Relaxed structures: In3Ga3PAs5

One point defect at a time was put into In3Ga3PAs5: As vacancy (site 1 of 3); As vacancy (site 2 of 3); In vacancy (next to 2 As and 2 P). The perfect cell has 24 atoms. Its lattice was held, and the atoms relaxed.

In3Ga3PAs5 (Pmm2), relaxed in PBEsol (VASP):
{"group": "Pmm2", "cell": {"a": 4.128, "b": 12.361, "c": 5.861}, "sites": [["As", "1b", 0, 0.5, 0.2284], ["As", "2g", 0, 0.1632, 0.2302], ["As", "2h", 0.5, 0.3304, 0.7699], ["Ga", "1d", 0.5, 0.5, 0.9971], ["Ga", "2h", 0.5, 0.1604, 0.9976], ["In", "1a", 0, 0, 0.5144], ["In", "2g", 0, 0.332, 0.4975], ["P", "1c", 0.5, 0, 0.7698]]}

A neutral As vacancy (site 1 of 3) in In3Ga3PAs5 (Pmm2), 24-atom cell, spin-polarized, relaxed in r2SCAN (VASP):
23
Lattice="-4.1345 0 -5.8758 4.1345 0 -5.8758 0 -12.3796 0" pbc="T T T"
As 0 -6.403 -10.371
As 0 -1.866 -10.356
In 0 -8.857 -9.052
In 0 -11.95 -8.857
In 0 -4.14 -8.854
As -1.989 -8.3 -7.268
As 1.989 -8.3 -7.268
P -2.039 -12.332 -7.216
P 2.039 -12.332 -7.216
As -2.063 -4.088 -7.204
As 2.063 -4.088 -7.204
Ga -1.965 -10.347 -5.907
Ga 1.965 -10.347 -5.907
Ga -2.062 -6.21 -5.879
Ga 2.062 -6.21 -5.879
Ga -2.058 -1.956 -5.876
Ga 2.058 -1.956 -5.876
As 0 -6.194 -4.508
As 0 -2.006 -4.492
As 0 -10.341 -4.447
In 0 -8.245 -2.882
In 0 -4.108 -2.929
In 0 0.001 -2.801

A neutral As vacancy (site 1 of 3) in In3Ga3PAs5 (Pmm2), 24-atom cell, spin-polarized, relaxed in PBEsol (VASP):
23
Lattice="-4.1277 0 -5.8613 4.1277 0 -5.8613 0 -12.3608 0" pbc="T T T"
As 0 -6.416 -10.348
As 0 -1.87 -10.317
In 0 -8.897 -9.091
In 0 -11.968 -8.783
In 0 -4.151 -8.834
As -1.96 -8.281 -7.276
As 1.96 -8.281 -7.276
P -2.051 -12.303 -7.179
P 2.051 -12.303 -7.179
As -2.06 -4.079 -7.188
As 2.06 -4.079 -7.188
Ga -1.991 -10.307 -5.881
Ga 1.991 -10.307 -5.881
Ga -2.057 -6.203 -5.871
Ga 2.057 -6.203 -5.871
Ga -2.057 -1.953 -5.857
Ga 2.057 -1.953 -5.857
As 0 -6.182 -4.499
As 0 -1.994 -4.479
As 0 -10.312 -4.437
In 0 -8.224 -2.865
In 0 -4.098 -2.926
In 0 -12.347 -2.795

A neutral As vacancy (site 2 of 3) in In3Ga3PAs5 (Pmm2), 24-atom cell, relaxed in r2SCAN (VASP):
23
Lattice="-4.1345 0 -5.8758 4.1345 0 -5.8758 0 -12.3796 0" pbc="T T T"
As 0.005 -2.021 -10.457
As 0.043 -10.218 -10.384
As 0.039 -6.331 -10.399
In -0.03 -4.15 -8.922
In -0.023 -12.343 -8.814
In 0.432 -8.261 -8.485
As -2.067 -8.288 -7.37
P -2.067 -12.365 -7.277
P 2.067 -12.374 -7.294
As -2.067 -4.111 -7.281
As 2.067 -4.084 -7.318
Ga -2.067 -10.345 -5.964
Ga -2.067 -6.237 -5.965
Ga -2.067 -1.991 -5.97
Ga 2.067 -1.991 -5.954
Ga 2.067 -10.656 -5.661
Ga 2.067 -5.936 -5.698
As -0.005 -2.021 -4.581
As -0.043 -10.218 -4.508
As -0.039 -6.331 -4.524
In 0.03 -4.15 -3.046
In 0.023 -12.343 -2.938
In -0.432 -8.261 -2.61

A neutral As vacancy (site 2 of 3) in In3Ga3PAs5 (Pmm2), 24-atom cell, relaxed in PBEsol (VASP):
23
Lattice="-4.1277 0 -5.8613 4.1277 0 -5.8613 0 -12.3608 0" pbc="T T T"
As 0.048 -10.188 -10.354
As 0.045 -6.338 -10.365
As 0.006 -2.017 -10.428
In -0.033 -4.15 -8.902
In -0.026 -12.318 -8.794
In 0.443 -8.252 -8.45
As -2.064 -8.278 -7.363
P -2.064 -12.345 -7.26
P 2.064 -12.347 -7.282
As -2.064 -4.107 -7.26
As 2.064 -4.081 -7.3
Ga -2.064 -10.332 -5.953
Ga -2.064 -6.233 -5.952
Ga -2.064 -1.986 -5.956
Ga 2.064 -1.98 -5.937
Ga 2.064 -10.606 -5.669
Ga 2.064 -5.954 -5.694
As -0.006 -2.017 -4.567
As -0.048 -10.188 -4.493
As -0.045 -6.338 -4.504
In 0.033 -4.15 -3.04
In 0.026 -12.318 -2.933
In -0.443 -8.252 -2.589

A neutral In vacancy (next to 2 As and 2 P) in In3Ga3PAs5 (Pmm2), 24-atom cell, relaxed in r2SCAN (VASP):
{"group": "Amm2", "cell": {"a": 12.38, "b": 8.269, "c": 11.752}, "sites": [["As", "2b", 0.5, 0, 0.3851], ["As", "2b", 0.5, 0, 0.8777], ["As", "4c", 0.1226, 0, 0.8783], ["As", "4c", 0.1596, 0, 0.387], ["As", "8f", 0.3259, 0.2459, 0.1118], ["Ga", "4e", 0.5, 0.2481, 0.0009], ["Ga", "8f", 0.1495, 0.2482, 0.0034], ["In", "2a", 0, 0, 0.2381], ["In", "4c", 0.3132, 0, 0.7495], ["In", "4c", 0.3285, 0, 0.2539], ["P", "4d", 0, 0.2337, 0.6281]]}

A neutral In vacancy (next to 2 As and 2 P) in In3Ga3PAs5 (Pmm2), 24-atom cell, relaxed in PBEsol (VASP):
{"group": "Amm2", "cell": {"a": 12.361, "b": 8.255, "c": 11.723}, "sites": [["As", "2b", 0.5, 0, 0.3848], ["As", "2b", 0.5, 0, 0.8763], ["As", "4c", 0.1172, 0, 0.8759], ["As", "4c", 0.1581, 0, 0.3874], ["As", "8f", 0.3247, 0.2451, 0.111], ["Ga", "4e", 0.5, 0.2477, 0.0013], ["Ga", "8f", 0.1469, 0.2469, 0.0036], ["In", "2a", 0, 0, 0.2356], ["In", "4c", 0.3118, 0, 0.7491], ["In", "4c", 0.3275, 0, 0.2547], ["P", "4d", 0, 0.2285, 0.6325]]}
